Relaxed structures: InGaP2

In InGaP2, every P atom was replaced by As or Sb. Each began in the structure of InGaP2, and the atoms and the lattice relaxed within its symmetry.

InGaP2 (R3m), relaxed in r2SCAN+D3(BJ)-ATM (our DFT code):
{"group": "R3m", "cell": {"a": 3.998, "c": 39.397}, "sites": [["Ga", "3a", 0, 0, 0.0027], ["Ga", "3a", 0, 0, 0.7476], ["In", "3a", 0, 0, 0.2529], ["In", "3a", 0, 0, 0.4978], ["P", "3a", 0, 0, 0.0625], ["P", "3a", 0, 0, 0.3175], ["P", "3a", 0, 0, 0.562], ["P", "3a", 0, 0, 0.8071]]}

InGaP2 (R3m), relaxed in LDA (CP2K):
{"group": "R3m", "cell": {"a": 3.972, "c": 39.123}, "sites": [["Ga", "3a", 0, 0, 0.0025], ["Ga", "3a", 0, 0, 0.7476], ["In", "3a", 0, 0, 0.2528], ["In", "3a", 0, 0, 0.4979], ["P", "3a", 0, 0, 0.0625], ["P", "3a", 0, 0, 0.3174], ["P", "3a", 0, 0, 0.562], ["P", "3a", 0, 0, 0.8072]]}

InGaAs2 (R3m), relaxed in r2SCAN (our DFT code):
{"group": "R3m", "cell": {"a": 4.163, "c": 40.965}, "sites": [["As", "3a", 0, 0, 0.1925], ["As", "3a", 0, 0, 0.4379], ["As", "3a", 0, 0, 0.6829], ["As", "3a", 0, 0, 0.9375], ["Ga", "3a", 0, 0, 0.2522], ["Ga", "3a", 0, 0, 0.9975], ["In", "3a", 0, 0, 0.5021], ["In", "3a", 0, 0, 0.7474]]}

InGaAs2 (R3m), relaxed in PBEsol (our DFT code):
{"group": "R3m", "cell": {"a": 4.152, "c": 40.856}, "sites": [["As", "3a", 0, 0, 0.1924], ["As", "3a", 0, 0, 0.4379], ["As", "3a", 0, 0, 0.6829], ["As", "3a", 0, 0, 0.9375], ["Ga", "3a", 0, 0, 0.2523], ["Ga", "3a", 0, 0, 0.9976], ["In", "3a", 0, 0, 0.502], ["In", "3a", 0, 0, 0.7474]]}

InGaAs2 (R3m), relaxed in r2SCAN+D3(BJ)-ATM (our DFT code):
{"group": "R3m", "cell": {"a": 4.146, "c": 40.817}, "sites": [["As", "3a", 0, 0, 0.1925], ["As", "3a", 0, 0, 0.438], ["As", "3a", 0, 0, 0.6828], ["As", "3a", 0, 0, 0.9375], ["Ga", "3a", 0, 0, 0.2523], ["Ga", "3a", 0, 0, 0.9975], ["In", "3a", 0, 0, 0.5021], ["In", "3a", 0, 0, 0.7473]]}

InGaAs2 (R3m), relaxed in LDA (CP2K):
{"group": "R3m", "cell": {"a": 4.125, "c": 40.59}, "sites": [["As", "3a", 0, 0, 0.1924], ["As", "3a", 0, 0, 0.4379], ["As", "3a", 0, 0, 0.6829], ["As", "3a", 0, 0, 0.9375], ["Ga", "3a", 0, 0, 0.2523], ["Ga", "3a", 0, 0, 0.9976], ["In", "3a", 0, 0, 0.502], ["In", "3a", 0, 0, 0.7474]]}

InGaSb2 (R3m), relaxed in r2SCAN+D3(BJ)-ATM (our DFT code):
{"group": "R3m", "cell": {"a": 4.466, "c": 43.918}, "sites": [["Ga", "3a", 0, 0, 0.0021], ["Ga", "3a", 0, 0, 0.7478], ["In", "3a", 0, 0, 0.2524], ["In", "3a", 0, 0, 0.4982], ["Sb", "3a", 0, 0, 0.0625], ["Sb", "3a", 0, 0, 0.3167], ["Sb", "3a", 0, 0, 0.5622], ["Sb", "3a", 0, 0, 0.8081]]}

InGaSb2 (R3m), relaxed in LDA (CP2K):
{"group": "R3m", "cell": {"a": 4.429, "c": 43.474}, "sites": [["Ga", "3a", 0, 0, 0.2523], ["Ga", "3a", 0, 0, 0.998], ["In", "3a", 0, 0, 0.5018], ["In", "3a", 0, 0, 0.7475], ["Sb", "3a", 0, 0, 0.1919], ["Sb", "3a", 0, 0, 0.4377], ["Sb", "3a", 0, 0, 0.6833], ["Sb", "3a", 0, 0, 0.9375]]}

InGaAs2 (R3m), held on the lattice of InGaP2, relaxed in r2SCAN (our DFT code):
{"group": "R3m", "cell": {"a": 4.014, "c": 39.528}, "sites": [["As", "3a", 0, 0, 0.0625], ["As", "3a", 0, 0, 0.3176], ["As", "3a", 0, 0, 0.562], ["As", "3a", 0, 0, 0.807], ["Ga", "3a", 0, 0, 0.0024], ["Ga", "3a", 0, 0, 0.7472], ["In", "3a", 0, 0, 0.2532], ["In", "3a", 0, 0, 0.4981]]}

InGaAs2 (R3m), held on the lattice of InGaP2, relaxed in PBEsol (our DFT code):
{"group": "R3m", "cell": {"a": 3.999, "c": 39.368}, "sites": [["As", "3a", 0, 0, 0.1929], ["As", "3a", 0, 0, 0.438], ["As", "3a", 0, 0, 0.6824], ["As", "3a", 0, 0, 0.9374], ["Ga", "3a", 0, 0, 0.2529], ["Ga", "3a", 0, 0, 0.9977], ["In", "3a", 0, 0, 0.5019], ["In", "3a", 0, 0, 0.7468]]}

InGaAs2 (R3m), held on the lattice of InGaP2, relaxed in r2SCAN+D3(BJ)-ATM (our DFT code):
{"group": "R3m", "cell": {"a": 3.998, "c": 39.397}, "sites": [["As", "3a", 0, 0, 0.193], ["As", "3a", 0, 0, 0.438], ["As", "3a", 0, 0, 0.6823], ["As", "3a", 0, 0, 0.9375], ["Ga", "3a", 0, 0, 0.2528], ["Ga", "3a", 0, 0, 0.9977], ["In", "3a", 0, 0, 0.5019], ["In", "3a", 0, 0, 0.7467]]}

InGaAs2 (R3m), held on the lattice of InGaP2, relaxed in LDA (CP2K):
{"group": "R3m", "cell": {"a": 3.973, "c": 39.124}, "sites": [["As", "3a", 0, 0, 0.0625], ["As", "3a", 0, 0, 0.3176], ["As", "3a", 0, 0, 0.562], ["As", "3a", 0, 0, 0.807], ["Ga", "3a", 0, 0, 0.0023], ["Ga", "3a", 0, 0, 0.7471], ["In", "3a", 0, 0, 0.2533], ["In", "3a", 0, 0, 0.4981]]}
